Crystal record: WNbRuCu (P2/m)

This crystal was built from TaNbRuCu (P2/m; itself made from TaRu by substitution) by replacing Ta by W.

How was it computed?
r2SCAN: meta-GGA DFT, gave the structure
HSE06: hybrid DFT, relaxed for itself

Computing times, on virtual CPUs of a shared AMD EPYC server
Method | k-points | One run
r2SCAN | 8×12×8 | 78 s on 1 CPU
r2SCAN+rVV10 | 8×12×8 | 69 s on 2 CPUs
HSE06 | 7×10×7 | 42 s on 4 CPUs
PBEsol+DMFT (w2dynamics) | 12×8×8 | not given
One run is the wall time to compute the 4-atom cell from scratch, at fixed geometry with those k-points, plus any analysis of its bands, orbitals and charges, which differs between methods. DMFT's k-points and times are for primitive cells, which can have fewer atoms, and one run covers its bands and all the iterations of its loop.

The plasma energy is the unscreened one, from the bands' slopes on the Fermi surface, which was sampled on a fine grid of its own, and not on the k-mesh. It is not the plasmon's energy, which is shifted by transitions between bands. Among metals that have been measured, Drude fits to optical data mostly come within 10% of such values for simple and noble metals. They are up to about 40% lower for transition metals and their compounds, and lower still for strongly correlated ones. The mean over directions is a root mean square. Spin-orbit coupling can matter with W: in tests on metals with 5d elements, it lowered the plasma energy by 5% typically and 17% at most. The product ρλ of resistivity and mean free path follows from the Fermi surface alone, which was sampled on a fine grid of its own, and not on the k-mesh. It assumes one mean free path λ for all electrons, and gives neither ρ nor λ by itself. The smaller it is, the less resistivity a thin film's or wire's surfaces add. As a guide to real films it is rough: among metals that have been measured, fits to resistivity against thickness match it for some, and are larger for most, at times tenfold. The mean over directions is a harmonic one. Spin-orbit coupling can matter with W: in tests on W and Pt, it raised ρλ by 10 to 25%. HSE06 tends to make a metal's bands too wide and its moments too large, so a GGA is often nearer to measurement.

Where are the atoms?
Monoclinic, P2/m (No. 10), with a = 4.676 Å, b = 2.827 Å, c = 4.708 Å, β = 109.0°
Cu 1g (1/2, 0, 1/2)
Nb 1e (1/2, 1/2, 0)
Ru 1a (0, 0, 0)
W 1f (0, 1/2, 1/2)

What does the calculation predict?
Property | Method and value
Formation energy (eV/atom) | r2SCAN gives 0.079, HSE06 gives 0.090
Volume per atom (Å³) | r2SCAN gives 14.71, HSE06 gives 14.62
Drude plasma energy (mean over directions), in eV | r2SCAN gives 5.86
Resistivity times mean free path, ρλ (mean over directions), in 10⁻¹⁶ Ω m² | r2SCAN gives 8.58

It has no band gap in r2SCAN, and the states at the Fermi level are mainly Nb d, W d and Ru d. It has none in HSE06 either. Dynamical mean-field theory (PBEsol+DMFT in w2dynamics; U = 3 eV and J = 0.48 eV on Nb d; U = 4.7 eV and J = 0.62 eV on Ru d) describes the paramagnet at 600 K. Such results depend on U and J. The paramagnet is a Fermi liquid. It has a mass enhancement of 1.1 and no large unscreened d moment.

What is known of its stability?
At 0 K, HSE06 finds no imaginary vibration at the zone centre, though the machine-learned potential MACE-MPA-0 finds a vibration that is very soft or unstable. In r2SCAN it is unstable against its elements.